Computed properties of Ge9Si5 (R3m)

The starting structure is that of Ge (Fd-3m), with 5/14 of the Ge replaced by Si in one ordered arrangement.

Structure relaxed by PBEsol in the program Quantum ESPRESSO. Also run on that structure: RPBE (VASP). Relaxed separately: the machine-learned potential MACE-MPA-0.

Computing times, on virtual CPUs of a shared server
Method | k-points | One run
PBEsol (Quantum ESPRESSO) | 7×7×7 | 3.8 min on 8 CPUs
RPBE (VASP) | 7×7×7 | not given
MACE-MPA-0 | n/a | under 1 s on 1 CPU
One run is the wall time to compute the 14-atom cell from scratch, at fixed geometry with those k-points, plus any analysis of its bands, orbitals and charges, which differs between methods.

In PBEsol, the conduction edge lies off the points of symmetry and was only roughly located, which at times puts the electron mass 10% or more off.

The crystal is trigonal (R3m). Its primitive cell in POSCAR format:
Ge9Si5
1.0
-1.9722 -3.4159 0
3.9444 0 0
0 2.2773 22.5168
Si Ge
5 9
Direct
0.7833 0.8917 0.675
0.3556 0.1778 0.5334
0.2862 0.1431 0.4293
0.8585 0.4293 0.2878
0.4307 0.7154 0.1461
0.0015 0.0007 0.0022
0.6432 0.3216 0.9649
0.5707 0.2854 0.8561
0.2125 0.6062 0.8188
0.1398 0.5699 0.7097
0.7122 0.8561 0.5683
0.9296 0.4648 0.3943
0.5019 0.7509 0.2528
0.0742 0.0371 0.1113

Band gap (eV): PBEsol gives 0.37, RPBE gives 0.53
Formation energy (eV/atom): PBEsol gives 0.016, MACE-MPA-0 gives 0.020
Volume per atom (Å³): PBEsol gives 21.67, MACE-MPA-0 gives 22.20
Bulk modulus (GPa): MACE-MPA-0 gives 76
Harmonic-mean electron mass (m_e): PBEsol gives 0.251, RPBE gives 0.261
Harmonic-mean hole mass (m_e): PBEsol gives 0.11, RPBE gives 0.13

In PBEsol the gap is indirect; the valence edge is mainly Ge p.

At 0 K, MACE-MPA-0 finds no imaginary vibration in a supercell of 56 atoms.